Tetragonal MoFe4 from first principles

The starting structure is a calculated one from the Alexandria database (agm002150018).

Method
The geometry is from PBEsol (our DFT code, 420 eV cutoff) under symmetry constraints.

Computing times, on virtual CPUs of a shared AMD EPYC server
Method | k-points | One run
PBEsol (our DFT code) | 14×14×14 | 2.6 min on 1 CPU
r2SCAN (VASP) | 14×14×14 | not given
MS-B86bl (VASP) | 14×14×14 | not given
PBEsol+DMFT (w2dynamics) | 12×12×12 | not given
One run is the wall time to compute the 5-atom cell from scratch, at fixed geometry with those k-points, plus any analysis of its bands, orbitals and charges, which differs between methods. DMFT's k-points and times are for primitive cells, which can have fewer atoms, and one run covers its bands and all the iterations of its loop.

The density of states is a broadened average over interpolated bands, and can be 20% or more from the value at the Fermi level itself. Bulk MoFe4 was computed with parallel spins. At its relaxed geometry under PBEsol, the lower of two antiparallel starts ends about 60 meV per magnetic atom higher, and no other order was tried.

Structure
The crystal is tetragonal (I4/m). Its primitive cell in JSON:
{"lattice_angstrom": [[-3.189, 3.189, 1.4507], [3.189, -3.189, 1.4507], [3.189, 3.189, -1.4507]], "species": ["Fe", "Fe", "Fe", "Fe", "Mo"], "fractional": [[0.1928, 0.397, 0.5898], [0.8072, 0.603, 0.4102], [0.603, 0.1928, 0.7958], [0.397, 0.8072, 0.2042], [0.0, 0.0, 0.0]]}

Properties
Property | PBEsol
Formation energy (eV/atom) | 0.035
Spin moment per atom (μB) | 1.63
Volume per atom (Å³) | 11.80
Bulk modulus (GPa) | 231
Density of states at E_F (states/eV per atom) | 0.73
Shear modulus (GPa) | 98
Debye temperature from elasticity (K) | 483
Highest phonon at Γ (cm⁻¹) | 304

It has no band gap in PBEsol, and the states at the Fermi level are mainly Fe d. The hybrid HSE06 in our DFT code has no result, as its electronic state failed the program's own checks. The hybrid HISS in our DFT code has no result, as its electronic state failed the program's own checks. Dynamical mean-field theory (PBEsol+DMFT in w2dynamics; U = 6.6 eV and J = 0.82 eV on Fe d; U = 3.2 eV and J = 0.53 eV on Mo d) describes the paramagnet at 600 K. Such results depend on U and J. The paramagnet is a bad metal, in which d electrons of Fe scatter too strongly to form quasiparticles, so it has no mass enhancement. It has unscreened d moments of up to 1.5 μB.

Stability
At 0 K, PBEsol finds no imaginary vibration at the zone centre. In PBEsol it is unstable against its elements.